Relaxed structures: TaPd23Sn8

A second Ta atom was put on Pd sites at different distances from the first, in Ta-doped Pd3Sn. All runs used one cell of 32 atoms, in which the atoms and the lattice relaxed.

TaPd23Sn8 (P4/mmm), relaxed in r2SCAN:
{"group": "P4/mmm", "cell": {"a": 8.061, "c": 7.967}, "sites": [["Pd", "1b", 0, 0, 0.5], ["Pd", "1c", 0.5, 0.5, 0], ["Pd", "1d", 0.5, 0.5, 0.5], ["Pd", "2e", 0, 0.5, 0.5], ["Pd", "2f", 0, 0.5, 0], ["Pd", "8s", 0, 0.2467, 0.2415], ["Pd", "8t", 0.2484, 0.5, 0.2542], ["Sn", "4j", 0.261, 0.261, 0], ["Sn", "4k", 0.248, 0.248, 0.5], ["Ta", "1a", 0, 0, 0]]}

TaPd23Sn8 (P4/mmm), relaxed in PBEsol:
{"group": "P4/mmm", "cell": {"a": 8.0, "c": 7.916}, "sites": [["Pd", "1b", 0, 0, 0.5], ["Pd", "1c", 0.5, 0.5, 0], ["Pd", "1d", 0.5, 0.5, 0.5], ["Pd", "2e", 0, 0.5, 0.5], ["Pd", "2f", 0, 0.5, 0], ["Pd", "8s", 0, 0.2475, 0.2421], ["Pd", "8t", 0.2485, 0.5, 0.2541], ["Sn", "4j", 0.2608, 0.2608, 0], ["Sn", "4k", 0.248, 0.248, 0.5], ["Ta", "1a", 0, 0, 0]]}

TaPd11Sn4 (Amm2), close pair, relaxed in r2SCAN:
{"group": "Amm2", "cell": {"a": 8.098, "b": 11.329, "c": 11.38}, "sites": [["Pd", "4c", 0.2534, 0, 0.2533], ["Pd", "4c", 0.2553, 0, 0.754], ["Pd", "4d", 0, 0.1223, 0.6237], ["Pd", "4d", 0, 0.1244, 0.3764], ["Pd", "4d", 0, 0.1246, 0.8725], ["Pd", "4d", 0, 0.1264, 0.1244], ["Pd", "4e", 0.5, 0.1239, 0.1219], ["Pd", "4e", 0.5, 0.1272, 0.6332], ["Pd", "4e", 0.5, 0.1273, 0.3756], ["Pd", "8f", 0.2529, 0.2479, 0.9943], ["Sn", "4c", 0.2359, 0, 0.0074], ["Sn", "4c", 0.2532, 0, 0.5021], ["Sn", "8f", 0.2395, 0.2457, 0.243], ["Ta", "4e", 0.5, 0.1249, 0.8809]]}

TaPd11Sn4 (Amm2), close pair, relaxed in PBEsol:
{"group": "Amm2", "cell": {"a": 8.031, "b": 11.253, "c": 11.309}, "sites": [["Pd", "4c", 0.2452, 0, 0.7536], ["Pd", "4c", 0.2469, 0, 0.2532], ["Pd", "4d", 0, 0.124, 0.1227], ["Pd", "4d", 0, 0.1269, 0.3756], ["Pd", "4d", 0, 0.1269, 0.632], ["Pd", "4e", 0.5, 0.1223, 0.6238], ["Pd", "4e", 0.5, 0.1244, 0.3764], ["Pd", "4e", 0.5, 0.1246, 0.8726], ["Pd", "4e", 0.5, 0.1261, 0.1243], ["Pd", "8f", 0.2479, 0.2484, 0.9949], ["Sn", "4c", 0.2473, 0, 0.502], ["Sn", "4c", 0.2632, 0, 0.0071], ["Sn", "8f", 0.2601, 0.2457, 0.2432], ["Ta", "4d", 0, 0.1257, 0.8805]]}

TaPd11Sn4 (P4/mmm), middle pair, relaxed in r2SCAN:
{"group": "P4/mmm", "cell": {"a": 8.076, "c": 3.999}, "sites": [["Pd", "1c", 0.5, 0.5, 0], ["Pd", "2f", 0, 0.5, 0], ["Pd", "4m", 0, 0.2439, 0.5], ["Pd", "4o", 0.2464, 0.5, 0.5], ["Sn", "4j", 0.2586, 0.2586, 0], ["Ta", "1a", 0, 0, 0]]}

TaPd11Sn4 (P4/mmm), middle pair, relaxed in PBEsol:
{"group": "P4/mmm", "cell": {"a": 8.018, "c": 3.974}, "sites": [["Pd", "1c", 0.5, 0.5, 0], ["Pd", "2f", 0, 0.5, 0], ["Pd", "4m", 0, 0.2448, 0.5], ["Pd", "4o", 0.2465, 0.5, 0.5], ["Sn", "4j", 0.2586, 0.2586, 0], ["Ta", "1a", 0, 0, 0]]}

TaPd11Sn4 (Ama2), far pair, relaxed in r2SCAN:
{"group": "Ama2", "cell": {"a": 8.101, "b": 11.339, "c": 11.367}, "sites": [["Pd", "4a", 0, 0, 0.2407], ["Pd", "4a", 0, 0, 0.744], ["Pd", "4b", 0.25, 0.1179, 0.122], ["Pd", "4b", 0.25, 0.1203, 0.3767], ["Pd", "4b", 0.25, 0.1277, 0.8729], ["Pd", "4b", 0.25, 0.131, 0.6271], ["Pd", "4b", 0.25, 0.373, 0.8681], ["Pd", "4b", 0.25, 0.3748, 0.1215], ["Pd", "4b", 0.25, 0.3769, 0.382], ["Pd", "8c", 0.0015, 0.2529, 0.5068], ["Sn", "4a", 0, 0, 0.4979], ["Sn", "4a", 0, 0, 0.989], ["Sn", "8c", 0.0155, 0.2545, 0.2577], ["Ta", "4b", 0.25, 0.3704, 0.6292]]}

TaPd11Sn4 (Ama2), far pair, relaxed in PBEsol:
{"group": "Ama2", "cell": {"a": 8.034, "b": 11.266, "c": 11.29}, "sites": [["Pd", "4a", 0, 0, 0.2415], ["Pd", "4a", 0, 0, 0.7447], ["Pd", "4b", 0.25, 0.119, 0.1219], ["Pd", "4b", 0.25, 0.1205, 0.3765], ["Pd", "4b", 0.25, 0.1275, 0.873], ["Pd", "4b", 0.25, 0.1299, 0.627], ["Pd", "4b", 0.25, 0.3728, 0.8691], ["Pd", "4b", 0.25, 0.375, 0.1218], ["Pd", "4b", 0.25, 0.3771, 0.3812], ["Pd", "8c", 0.0008, 0.2523, 0.5061], ["Sn", "4a", 0, 0, 0.4981], ["Sn", "4a", 0, 0, 0.9895], ["Sn", "8c", 0.0149, 0.2543, 0.2572], ["Ta", "4b", 0.25, 0.3707, 0.6291]]}
